Relaxed structures from a DFT study of Si on Ga's site in Ga2O3 (R-3c)

They can include metastable forms, forms that only their symmetry keeps from distorting, and reference structures, such as a clean host or a free molecule. Many lattices were held, and may come from another functional.

A supercell with the defect (31 Ga, 48 O and 1 Si atoms, charge +1), relaxed in r2SCAN:
80
Lattice="-4.9964 -8.6539 0 -9.9927 0 0 -4.9964 -2.8846 -8.9768" pbc="T T T"
Ga -14.988 -8.653 -8.68
Ga -9.988 -8.697 -8.657
Ga -12.531 -4.309 -8.658
Ga -7.459 -4.3 -8.657
O -13.973 -10.11 -7.868
O -16.756 -8.803 -7.867
O -11.742 -8.792 -7.86
O -9.246 -7.1 -7.853
O -14.237 -7.044 -7.867
O -6.497 -5.772 -7.861
O -11.52 -5.75 -7.854
O -9.211 -4.453 -7.853
O -11.738 -2.739 -7.859
O -9.138 -10.231 -7.753
O -14.283 -4.274 -7.752
O -6.555 -2.796 -7.752
Ga -12.488 -7.205 -7.031
Ga -7.501 -7.212 -7.031
Ga -9.989 -2.889 -7.031
Si -4.996 -2.884 -6.91
Ga -17.489 -10.104 -6.444
Ga -12.483 -10.095 -6.445
Ga -14.994 -5.763 -6.444
Ga -9.992 -5.769 -6.438
O -10.7 -10.293 -5.666
O -5.724 -4.124 -5.666
O -13.553 -2.895 -5.664
O -15.747 -10.229 -5.621
O -13.247 -8.527 -5.621
O -8.252 -8.536 -5.62
O -15.972 -7.209 -5.619
O -10.973 -7.221 -5.617
O -13.256 -5.897 -5.62
O -8.243 -5.894 -5.618
O -10.761 -4.196 -5.618
O -8.469 -2.879 -5.619
Ga -14.989 -8.654 -4.783
Ga -9.981 -8.658 -4.788
Ga -12.499 -4.335 -4.788
Ga -7.497 -4.316 -4.788
Ga -12.491 -7.218 -4.197
Ga -7.487 -7.208 -4.197
Ga -9.998 -2.879 -4.197
Ga -4.996 -2.884 -4.115
O -11.494 -8.668 -3.396
O -6.511 -8.654 -3.364
O -14.23 -7.339 -3.363
O -9.221 -7.345 -3.362
O -11.745 -5.645 -3.362
O -6.731 -5.617 -3.395
O -9.011 -4.313 -3.363
O -4.018 -4.341 -3.363
O -11.752 -3.017 -3.395
O -6.746 -3.002 -3.362
O -9.235 -1.31 -3.363
O -4.225 -1.307 -3.362
Ga -9.992 -5.769 -2.557
Ga -5.015 -5.778 -2.529
Ga -2.481 -1.453 -2.529
Ga -7.493 -1.421 -2.529
Ga -14.989 -8.654 -1.95
Ga -9.967 -8.664 -1.942
Ga -12.512 -4.345 -1.942
Ga -7.499 -4.299 -1.942
O -13.246 -8.777 -1.119
O -8.217 -8.78 -1.082
O -10.723 -7.091 -1.128
O -5.763 -7.087 -1.118
O -13.486 -5.803 -1.08
O -8.485 -5.741 -1.127
O -10.77 -4.48 -1.128
O -5.759 -4.461 -1.125
O -3.253 -2.761 -1.126
O -8.276 -2.729 -1.081
O -10.968 -1.448 -1.117
O -5.978 -1.437 -1.124
Ga -12.447 -7.229 -0.323
Ga -7.501 -7.166 -0.323
Ga -10.03 -2.915 -0.324
Ga -4.996 -2.885 -0.294

A supercell with the defect (63 Ga, 96 O and 1 Si atoms, charge +1), relaxed in r2SCAN:
160
Lattice="9.9927 -5.7693 -4.4884 0 11.5386 -4.4884 9.9927 5.7693 4.4884" pbc="T T T"
O 10.698 4.379 -7.75
O 8.437 5.854 -7.751
O 10.845 7.075 -7.75
Si 9.993 5.769 -6.908
Ga 9.989 2.888 -6.444
Ga 7.499 7.213 -6.444
Ga 12.49 7.207 -6.444
O 9.268 4.531 -5.669
O 11.427 5.761 -5.668
O 9.283 7.016 -5.669
O 9.016 1.447 -5.613
O 6.755 2.771 -5.62
O 11.719 2.759 -5.612
O 14.208 4.465 -5.62
O 6.523 5.779 -5.612
O 4.238 7.089 -5.611
O 14.224 7.084 -5.613
O 6.738 8.777 -5.613
O 11.736 8.77 -5.612
O 9.015 10.072 -5.62
Ga 9.988 -0.017 -4.784
Ga 7.497 4.343 -4.786
Ga 12.476 4.321 -4.786
Ga 10.006 8.644 -4.786
Ga 4.985 8.667 -4.784
Ga 15.006 8.658 -4.784
Ga 10 -2.934 -4.17
Ga 7.503 1.447 -4.199
Ga 12.488 1.436 -4.188
Ga 4.993 5.775 -4.188
Ga 14.981 5.774 -4.199
Ga 2.451 10.115 -4.17
Ga 7.495 10.087 -4.199
Ga 12.498 10.097 -4.188
Ga 17.527 10.128 -4.17
Ga 9.993 5.769 -4.117
O 8.246 -3.031 -3.371
O 13.213 -3.037 -3.376
O 10.748 -1.345 -3.363
O 8.48 -0.005 -3.371
O 13.474 -0.003 -3.361
O 5.764 1.315 -3.374
O 10.752 1.297 -3.363
O 15.748 1.309 -3.352
O 3.253 3.015 -3.352
O 8.27 3.033 -3.393
O 13.241 3.015 -3.365
O 5.984 4.333 -3.365
O 10.972 4.317 -3.372
O 15.966 4.334 -3.374
O 3.254 5.641 -3.361
O 8.246 5.648 -3.372
O 13.225 5.645 -3.393
O 5.741 7.349 -3.364
O 10.762 7.343 -3.372
O 15.75 7.346 -3.371
O 0.757 7.385 -3.376
O 8.485 8.63 -3.393
O 3.454 8.673 -3.363
O 13.487 8.662 -3.364
O 18.488 8.656 -3.371
O 5.749 9.967 -3.371
O 10.754 9.959 -3.365
O 15.777 9.98 -3.363
O 3.245 11.683 -3.371
O 8.25 11.66 -3.374
O 13.251 11.67 -3.361
O 10.978 12.983 -3.352
O 16.01 12.961 -3.376
Ga 7.496 -1.444 -2.544
Ga 12.491 -1.442 -2.536
Ga 5.006 2.886 -2.543
Ga 9.993 2.867 -2.531
Ga 14.984 2.892 -2.543
Ga 2.498 7.211 -2.536
Ga 7.479 7.221 -2.531
Ga 12.507 7.221 -2.531
Ga 17.489 7.213 -2.544
Ga 4.994 11.539 -2.544
Ga 9.989 11.53 -2.543
Ga 14.989 11.539 -2.536
Ga 5.007 -0.007 -1.957
Ga 17.488 4.34 -1.957
Ga 7.483 12.975 -1.957
Ga 9.994 -0.013 -1.948
Ga 15.001 0.001 -1.935
Ga 2.494 4.316 -1.935
Ga 7.495 4.329 -1.943
Ga 12.49 4.326 -1.943
Ga 4.984 8.66 -1.949
Ga 9.995 8.653 -1.943
Ga 15.001 8.662 -1.949
Ga 12.485 12.99 -1.935
O 4.004 -1.432 -1.122
O 14.013 -1.445 -1.123
O 1.737 -0.122 -1.111
O 6.744 -0.136 -1.128
O 11.733 -0.138 -1.117
O 16.76 -0.119 -1.081
O 4.262 1.571 -1.13
O 9.237 1.566 -1.126
O 14.237 1.573 -1.108
O 19.223 1.565 -1.111
O 1.51 2.853 -1.081
O 6.518 2.886 -1.124
O 11.509 2.881 -1.118
O 16.494 2.905 -1.129
O 4.237 4.192 -1.108
O 9.238 4.198 -1.125
O 14.227 4.202 -1.124
O 19.224 4.184 -1.122
O 1.735 5.895 -1.123
O 6.733 5.901 -1.118
O 11.731 5.901 -1.126
O 16.732 5.909 -1.128
O 4.006 7.216 -1.117
O 9.009 7.209 -1.125
O 14.011 7.217 -1.126
O 6.73 8.526 -1.126
O 11.737 8.526 -1.118
O 9.233 10.22 -1.124
O 14.239 10.231 -1.117
O 6.503 11.536 -1.128
O 11.505 11.543 -1.108
O 9.222 12.831 -1.129
O 6.75 14.556 -1.122
O 11.709 14.574 -1.081
O 9.018 15.865 -1.111
Ga 2.542 1.425 -0.323
Ga 7.496 1.438 -0.299
Ga 12.491 1.436 -0.287
Ga 17.481 1.489 -0.323
Ga 4.992 5.773 -0.287
Ga 9.993 5.769 -0.288
Ga 14.992 5.773 -0.3
Ga 7.491 10.097 -0.299
Ga 12.496 10.099 -0.287
Ga 9.956 14.394 -0.323
Ga 4.995 2.89 0.299
Ga 9.997 2.885 0.299
Ga 14.985 2.881 0.299
Ga 7.493 7.208 0.299
Ga 12.489 7.215 0.299
Ga 9.998 11.537 0.299
O 5.974 1.444 1.118
O 8.258 2.749 1.121
O 13.249 2.755 1.139
O 5.755 4.457 1.139
O 10.756 4.458 1.131
O 15.748 4.451 1.118
O 8.476 5.765 1.131
O 13.476 5.776 1.121
O 10.748 7.086 1.131
O 8.246 8.782 1.121
O 10.976 10.096 1.139
O 8.257 11.412 1.118
Ga 7.499 4.315 1.956
Ga 12.5 4.337 1.956
Ga 9.981 8.656 1.956
Ga 9.993 5.769 2.543

A supercell with the defect (31 Ga, 48 O and 1 Si atoms, charge +1), relaxed in HSE06:
80
Lattice="-4.9859 -8.6358 0 -9.9717 0 0 -4.9859 -2.8786 -8.9693" pbc="T T T"
Ga -14.957 -8.635 -8.666
Ga -9.966 -8.681 -8.641
Ga -12.507 -4.299 -8.641
Ga -7.441 -4.29 -8.641
O -13.946 -10.088 -7.859
O -16.719 -8.782 -7.858
O -11.717 -8.772 -7.852
O -14.206 -7.032 -7.858
O -6.485 -5.76 -7.853
O -11.712 -2.734 -7.851
O -9.225 -7.088 -7.844
O -11.499 -5.738 -7.845
O -9.19 -4.441 -7.844
O -9.121 -10.21 -7.738
O -14.251 -4.263 -7.737
O -6.54 -2.793 -7.738
Ga -12.461 -7.19 -7.027
Ga -7.485 -7.196 -7.027
Ga -9.968 -2.884 -7.027
Si -4.985 -2.878 -6.892
Ga -17.454 -10.082 -6.434
Ga -12.456 -10.075 -6.434
Ga -14.961 -5.75 -6.434
Ga -9.971 -5.757 -6.426
O -10.678 -10.272 -5.658
O -5.711 -4.116 -5.658
O -13.525 -2.888 -5.656
O -15.716 -10.206 -5.614
O -13.22 -8.512 -5.614
O -8.236 -8.519 -5.611
O -15.935 -7.193 -5.613
O -10.947 -7.207 -5.611
O -13.229 -5.883 -5.611
O -8.227 -5.879 -5.612
O -10.74 -4.189 -5.612
O -8.449 -2.873 -5.611
Ga -14.957 -8.636 -4.781
Ga -9.959 -8.639 -4.785
Ga -12.472 -4.327 -4.785
Ga -7.482 -4.307 -4.785
Ga -12.466 -7.204 -4.187
Ga -7.47 -7.193 -4.187
Ga -9.977 -2.873 -4.187
Ga -4.985 -2.878 -4.099
O -11.471 -8.65 -3.392
O -6.5 -8.636 -3.358
O -14.2 -7.322 -3.357
O -9.199 -7.327 -3.356
O -11.719 -5.636 -3.356
O -6.716 -5.608 -3.391
O -8.994 -4.303 -3.357
O -4.011 -4.332 -3.357
O -11.726 -3.009 -3.391
O -6.73 -2.993 -3.355
O -9.214 -1.309 -3.357
O -4.214 -1.307 -3.356
Ga -9.971 -5.757 -2.557
Ga -5.006 -5.767 -2.527
Ga -2.474 -1.452 -2.527
Ga -7.477 -1.416 -2.527
Ga -14.957 -8.636 -1.941
Ga -9.944 -8.646 -1.933
Ga -12.487 -4.337 -1.933
Ga -7.483 -4.289 -1.933
O -13.219 -8.756 -1.114
O -8.199 -8.76 -1.076
O -10.7 -7.078 -1.125
O -5.752 -7.074 -1.114
O -13.456 -5.793 -1.074
O -8.465 -5.729 -1.124
O -10.749 -4.47 -1.125
O -5.749 -4.449 -1.123
O -3.247 -2.759 -1.124
O -8.26 -2.724 -1.075
O -10.942 -1.446 -1.113
O -5.961 -1.433 -1.123
Ga -12.419 -7.215 -0.326
Ga -7.486 -7.149 -0.326
Ga -10.01 -2.91 -0.327
Ga -4.985 -2.879 -0.296

A supercell with the defect (31 Ga, 48 O and 1 Si atoms, charge +1), relaxed in PBEsol:
80
Lattice="-5.0039 -8.667 0 -10.0078 0 0 -5.0039 -2.889 -8.9679" pbc="T T T"
Ga -15.011 -8.667 -8.661
Ga -10.003 -8.71 -8.638
Ga -12.549 -4.315 -8.638
Ga -7.47 -4.307 -8.638
O -13.993 -10.125 -7.857
O -16.781 -8.816 -7.855
O -14.259 -7.053 -7.856
O -6.505 -5.781 -7.85
O -11.76 -8.807 -7.848
O -9.261 -7.108 -7.842
O -11.535 -5.759 -7.844
O -9.226 -4.462 -7.842
O -11.757 -2.741 -7.848
O -9.146 -10.245 -7.747
O -14.305 -4.286 -7.746
O -6.569 -2.796 -7.746
Ga -12.506 -7.216 -7.03
Ga -7.512 -7.222 -7.03
Ga -10.004 -2.895 -7.03
Si -5.003 -2.889 -6.896
Ga -17.514 -10.117 -6.428
Ga -12.503 -10.11 -6.429
Ga -15.016 -5.774 -6.429
Ga -10.007 -5.778 -6.42
O -10.717 -10.311 -5.657
O -5.73 -4.131 -5.657
O -13.575 -2.898 -5.654
O -15.769 -10.247 -5.613
O -13.266 -8.538 -5.613
O -8.264 -8.547 -5.611
O -15.998 -7.22 -5.61
O -10.991 -7.232 -5.608
O -13.274 -5.908 -5.612
O -8.254 -5.906 -5.61
O -10.776 -4.201 -5.61
O -8.483 -2.884 -5.61
Ga -15.011 -8.667 -4.784
Ga -9.996 -8.671 -4.788
Ga -12.518 -4.342 -4.788
Ga -7.508 -4.322 -4.788
Ga -12.51 -7.23 -4.182
Ga -7.498 -7.218 -4.181
Ga -10.014 -2.884 -4.182
Ga -5.003 -2.888 -4.091
O -11.508 -8.682 -3.391
O -6.519 -8.667 -3.358
O -14.252 -7.351 -3.356
O -9.236 -7.357 -3.355
O -11.764 -5.651 -3.355
O -6.743 -5.623 -3.389
O -9.022 -4.32 -3.357
O -4.021 -4.348 -3.357
O -11.77 -3.023 -3.389
O -6.757 -3.008 -3.355
O -9.25 -1.31 -3.357
O -4.232 -1.306 -3.355
Ga -10.007 -5.778 -2.559
Ga -5.022 -5.788 -2.531
Ga -2.484 -1.455 -2.531
Ga -7.505 -1.423 -2.531
Ga -15.011 -8.667 -1.937
Ga -9.983 -8.676 -1.927
Ga -12.53 -4.351 -1.928
Ga -7.51 -4.308 -1.928
O -13.264 -8.793 -1.116
O -8.228 -8.797 -1.079
O -10.74 -7.1 -1.124
O -5.771 -7.097 -1.115
O -13.508 -5.811 -1.076
O -8.499 -5.752 -1.122
O -10.783 -4.488 -1.125
O -5.766 -4.47 -1.121
O -3.257 -2.764 -1.122
O -8.286 -2.732 -1.078
O -10.986 -1.45 -1.113
O -5.989 -1.439 -1.12
Ga -12.47 -7.24 -0.326
Ga -7.511 -7.181 -0.327
Ga -10.043 -2.917 -0.328
Ga -5.004 -2.89 -0.298
